Relaxed structures: MnVO4

Biaxial strain was applied to MnVO4 in the (010) plane. Positive strain is tensile. Indices refer to the conventional cell of the ordered crystal (P21/c). On the tetragonal axes of the simpler crystal in which V and Mn aren't told apart, (010) is of the type {100}. The atoms and the rest of the lattice relaxed, so that the only stress is the imposed one.

MnVO4 (P21/c), +0.8% biaxial strain in the (010) plane, spin-polarized, relaxed in PBE (Quantum ESPRESSO):
{"group": "P2_1/c", "cell": {"a": 5.403, "b": 4.494, "c": 5.44, "beta": 115.15}, "sites": [["Mn", "2c", 0, 0, 0.5], ["O", "4e", 0.1601, 0.6945, 0.3472], ["O", "4e", 0.3467, 0.1991, 0.655], ["V", "2b", 0.5, 0, 0]]}

MnVO4 (P21/c), +1.6% biaxial strain in the (010) plane, spin-polarized, relaxed in PBE (Quantum ESPRESSO):
{"group": "P2_1/c", "cell": {"a": 5.446, "b": 4.448, "c": 5.483, "beta": 115.15}, "sites": [["Mn", "2c", 0, 0, 0.5], ["O", "4e", 0.1619, 0.6974, 0.3457], ["O", "4e", 0.3451, 0.2017, 0.6565], ["V", "2b", 0.5, 0, 0]]}

MnVO4 (P21/c), +2.4% biaxial strain in the (010) plane, spin-polarized, relaxed in PBE (Quantum ESPRESSO):
{"group": "P2_1/c", "cell": {"a": 5.489, "b": 4.405, "c": 5.527, "beta": 115.15}, "sites": [["Mn", "2c", 0, 0, 0.5], ["O", "4e", 0.1636, 0.6998, 0.3446], ["O", "4e", 0.3439, 0.2041, 0.6578], ["V", "2b", 0.5, 0, 0]]}

MnVO4 (P21/c), +2.4% biaxial strain in the (010) plane, other dimensions held, spin-polarized, relaxed in PBE (Quantum ESPRESSO):
{"group": "P2_1/c", "cell": {"a": 5.489, "b": 4.544, "c": 5.527, "beta": 115.15}, "sites": [["Mn", "2c", 0, 0, 0.5], ["O", "4e", 0.1633, 0.6904, 0.3484], ["O", "4e", 0.3474, 0.1975, 0.6575], ["V", "2b", 0.5, 0, 0]]}
